Relaxed structures: MnFe2Co2

Films of MnFe2Co2 with (001) faces were cut to different thicknesses. Each has the bulk's composition, and bare surfaces. Indices refer to the conventional cell of the ordered crystal (C2/m). On the tetragonal axes of the simpler crystal in which Fe and Co aren't told apart, (001) is of the type {110}. The in-plane lattice was held at the bulk's, and all atoms relaxed.

The (001) surface of MnFe2Co2 (C2/m), 4.5 Å film, spin-polarized, relaxed in PBE (VASP):
5
Lattice="4.7476 -0.0001 0 -0.8462 2.7054 0 0 0 16.6662" pbc="T T F"
Co 0.848 0.265 6.647
Fe 2.146 2.156 7.387
Mn -0.347 1.376 8.333
Fe 1.907 0.597 9.279
Co 3.205 2.488 10.019

The (001) surface of MnFe2Co2 (C2/m), 9.1 Å film, spin-polarized, relaxed in PBE (VASP):
10
Lattice="4.7476 -0.0001 0 -0.8462 2.7054 0 0 0 21.2087" pbc="T T F"
Co 0.812 0.254 6.662
Fe 2.137 2.153 7.34
Mn -0.383 1.365 8.354
Fe 1.863 0.583 9.239
Co 3.131 2.464 10.187
Co 0.575 1.665 11.022
Fe 2.69 0.841 11.969
Mn 0.188 0.059 12.855
Fe 1.57 1.976 13.868
Co 3.74 1.17 14.546

The (001) surface of MnFe2Co2 (C2/m), 13.6 Å film, spin-polarized, relaxed in PBE (VASP):
15
Lattice="4.7476 -0.0001 0 -0.8462 2.7054 0 0 0 25.7513" pbc="T T F"
Co 0.822 0.257 6.659
Fe 2.139 2.154 7.343
Mn -0.378 1.367 8.351
Fe 1.864 0.583 9.244
Co 3.142 2.468 10.18
Co 0.571 1.664 11.038
Fe 2.69 0.841 11.944
Mn 0.152 0.048 12.876
Fe 1.515 1.959 13.807
Co 3.634 1.137 14.713
Co 1.064 0.333 15.571
Fe 2.341 2.217 16.507
Mn -0.164 1.434 17.4
Fe 2.066 0.646 18.408
Co 3.383 2.543 19.092
